Relaxed structures: SeOCl2

Hydrostatic pressure was applied to SeOCl2. The atoms and the lattice relaxed at each pressure.

SeOCl2 (P21/m), relaxed in r2SCAN+D3(BJ) (VASP):
{"group": "P2_1/m", "cell": {"a": 4.23, "b": 10.584, "c": 4.385, "beta": 93.61}, "sites": [["Cl", "4f", 0.2805, 0.5915, 0.7592], ["O", "2e", 0.1282, 0.25, 0.6974], ["Se", "2e", 0.0642, 0.25, 0.3315]]}

SeOCl2 (P21/m), relaxed in rev-vdW-DF2 (VASP):
{"group": "P2_1/m", "cell": {"a": 4.04, "b": 10.871, "c": 4.37, "beta": 93.67}, "sites": [["Cl", "4f", 0.2826, 0.5919, 0.7615], ["O", "2e", 0.1485, 0.25, 0.7056], ["Se", "2e", 0.0867, 0.25, 0.3338]]}

SeOCl2 (P21/m), relaxed in BLYP+D3 (SIESTA):
{"group": "P2_1/m", "cell": {"a": 4.021, "b": 10.578, "c": 4.349, "beta": 94.32}, "sites": [["Cl", "4f", 0.2764, 0.5839, 0.7649], ["O", "2e", 0.1786, 0.25, 0.7374], ["Se", "2e", 0.1169, 0.25, 0.354]]}

SeOCl2 (P21/m), at 0.5 GPa, relaxed in r2SCAN+D3(BJ) (VASP):
{"group": "P2_1/m", "cell": {"a": 4.152, "b": 10.42, "c": 4.344, "beta": 93.53}, "sites": [["Cl", "4f", 0.2785, 0.5892, 0.7598], ["O", "2e", 0.136, 0.25, 0.7022], ["Se", "2e", 0.0736, 0.25, 0.3327]]}

SeOCl2 (P21/m), at 0.5 GPa, relaxed in rev-vdW-DF2 (VASP):
{"group": "P2_1/m", "cell": {"a": 3.966, "b": 10.707, "c": 4.331, "beta": 93.44}, "sites": [["Cl", "4f", 0.2799, 0.5895, 0.7618], ["O", "2e", 0.1574, 0.25, 0.71], ["Se", "2e", 0.0985, 0.25, 0.3348]]}

SeOCl2 (P21/m), at 0.5 GPa, relaxed in BLYP+D3 (SIESTA):
{"group": "P2_1/m", "cell": {"a": 3.971, "b": 10.526, "c": 4.324, "beta": 94.05}, "sites": [["Cl", "4f", 0.2756, 0.5832, 0.7659], ["O", "2e", 0.1841, 0.25, 0.7381], ["Se", "2e", 0.1251, 0.25, 0.3526]]}

SeOCl2 (P21/m), at 1 GPa, relaxed in r2SCAN+D3(BJ) (VASP):
{"group": "P2_1/m", "cell": {"a": 4.088, "b": 10.307, "c": 4.313, "beta": 93.44}, "sites": [["Cl", "4f", 0.2769, 0.5875, 0.7603], ["O", "2e", 0.1425, 0.25, 0.7055], ["Se", "2e", 0.0813, 0.25, 0.3334]]}

SeOCl2 (P21/m), at 1 GPa, relaxed in rev-vdW-DF2 (VASP):
{"group": "P2_1/m", "cell": {"a": 3.909, "b": 10.589, "c": 4.299, "beta": 93.25}, "sites": [["Cl", "4f", 0.2776, 0.5878, 0.7621], ["O", "2e", 0.1646, 0.25, 0.7136], ["Se", "2e", 0.1085, 0.25, 0.3356]]}

SeOCl2 (P21/m), at 1 GPa, relaxed in BLYP+D3 (SIESTA):
{"group": "P2_1/m", "cell": {"a": 3.93, "b": 10.474, "c": 4.302, "beta": 93.8}, "sites": [["Cl", "4f", 0.2748, 0.5826, 0.7659], ["O", "2e", 0.1897, 0.25, 0.7397], ["Se", "2e", 0.1335, 0.25, 0.3524]]}

SeOCl2 (P21/m), at 1.5 GPa, relaxed in r2SCAN+D3(BJ) (VASP):
{"group": "P2_1/m", "cell": {"a": 4.036, "b": 10.222, "c": 4.286, "beta": 93.4}, "sites": [["Cl", "4f", 0.2759, 0.5863, 0.7605], ["O", "2e", 0.1473, 0.25, 0.7093], ["Se", "2e", 0.0875, 0.25, 0.3347]]}

SeOCl2 (P21/m), at 1.5 GPa, relaxed in rev-vdW-DF2 (VASP):
{"group": "P2_1/m", "cell": {"a": 3.862, "b": 10.494, "c": 4.272, "beta": 93.07}, "sites": [["Cl", "4f", 0.2758, 0.5864, 0.7623], ["O", "2e", 0.1706, 0.25, 0.7167], ["Se", "2e", 0.117, 0.25, 0.3362]]}

SeOCl2 (P21/m), at 1.5 GPa, relaxed in BLYP+D3 (SIESTA):
{"group": "P2_1/m", "cell": {"a": 3.899, "b": 10.417, "c": 4.283, "beta": 93.57}, "sites": [["Cl", "4f", 0.274, 0.5819, 0.7665], ["O", "2e", 0.1934, 0.25, 0.7407], ["Se", "2e", 0.1398, 0.25, 0.3519]]}

SeOCl2 (P21/m), at 2 GPa, relaxed in r2SCAN+D3(BJ) (VASP):
{"group": "P2_1/m", "cell": {"a": 3.991, "b": 10.153, "c": 4.263, "beta": 93.34}, "sites": [["Cl", "4f", 0.2751, 0.5852, 0.7607], ["O", "2e", 0.1516, 0.25, 0.7125], ["Se", "2e", 0.0931, 0.25, 0.3358]]}

SeOCl2 (P21/m), at 2 GPa, relaxed in rev-vdW-DF2 (VASP):
{"group": "P2_1/m", "cell": {"a": 3.822, "b": 10.416, "c": 4.249, "beta": 92.9}, "sites": [["Cl", "4f", 0.2742, 0.5853, 0.7624], ["O", "2e", 0.1764, 0.25, 0.7192], ["Se", "2e", 0.1252, 0.25, 0.3367]]}

SeOCl2 (P21/m), at 2 GPa, relaxed in BLYP+D3 (SIESTA):
{"group": "P2_1/m", "cell": {"a": 3.87, "b": 10.37, "c": 4.266, "beta": 93.36}, "sites": [["Cl", "4f", 0.2734, 0.5813, 0.7667], ["O", "2e", 0.1975, 0.25, 0.7417], ["Se", "2e", 0.1459, 0.25, 0.3515]]}
